As4N6O (Pnnm)

As4N6O was built from P4N6O (Pnnm) by replacing P by As.

Structure relaxed by HSE06 in our DFT code. Relaxed separately: r2SCAN (our DFT code), the machine-learned potential MACE-MPA-0 and r2SCAN+D4 (our DFT code).

Computing times, on virtual CPUs of a shared AMD EPYC server
Method | k-points | One run
HSE06 (our DFT code) | 4×3×3 | 85 s on 4 CPUs
r2SCAN (our DFT code) | 4×3×3 | 65 s on 1 CPU
r2SCAN+D4 (our DFT code) | 4×3×3 | 37 s on 1 CPU
B1WC (VASP) | 2×2×2 | not given
HSE06+BSE (VASP) | 4×3×3 | not given
MACE-MPA-0 | n/a | under 1 s on 1 CPU
One run is the wall time to compute the 22-atom cell from scratch, at fixed geometry with those k-points, plus any analysis of its bands, orbitals and charges, which differs between methods. The time of a method with +BSE in its name includes its semilocal bands and screening, but not the run whose gap it borrows.

A machine-learned potential finds that this structure, once disturbed, distorts and gains at least 7 meV per atom.

{"space_group": "Pnnm (No. 58)", "abc_angstrom": [6.401, 7.399, 7.407], "angles": [90, 90, 90], "sites": [["N", "4g", 0.1091, 0.1306, 0], ["N", "8h", 0.3294, 0.3541, 0.2094], ["O", "2c", 0, 0.5, 0], ["As", "4e", 0, 0, 0.1879], ["As", "4g", 0.2128, 0.3544, 0]]}

Band gap (eV): HSE06 gives 3.99, r2SCAN gives 2.86, r2SCAN+D4 gives 2.94
Formation energy (eV/atom): HSE06 gives 0.505, r2SCAN gives 0.456, MACE-MPA-0 gives 0.425, r2SCAN+D4 gives 0.421
Volume per atom (Å³): HSE06 gives 15.95, r2SCAN gives 15.95, MACE-MPA-0 gives 17.87, r2SCAN+D4 gives 15.79
Harmonic-mean electron mass (m_e): HSE06 gives 0.336, r2SCAN gives 0.339, r2SCAN+D4 gives 0.351
Mean electronic permittivity: r2SCAN+D4 gives 4.17
Highest TO phonon at Γ (cm⁻¹): MACE-MPA-0 gives 927, r2SCAN+D4 gives 1084

In HSE06 the gap is indirect. Excitons were added by the Bethe-Salpeter equation (HSE06+BSE, in VASP), on r2SCAN bands moved rigidly to the gap of HSE06. The equation's k-mesh and limited bands can put its refractive index 5% off, or 10% near the absorption edge. HSE06's gap is often 1 to 3 eV too narrow in a wide-gap crystal, and about 1 eV in a thin film, which puts the excitons too low by as much, and an index up to 15% too high. In HSE06+BSE, the mean refractive index at 589 nm is 2.13.

At 0 K, PBEsol in our DFT code finds it unstable, with imaginary vibration at the zone centre (down to 89i cm⁻¹). In HSE06 it is unstable against its elements.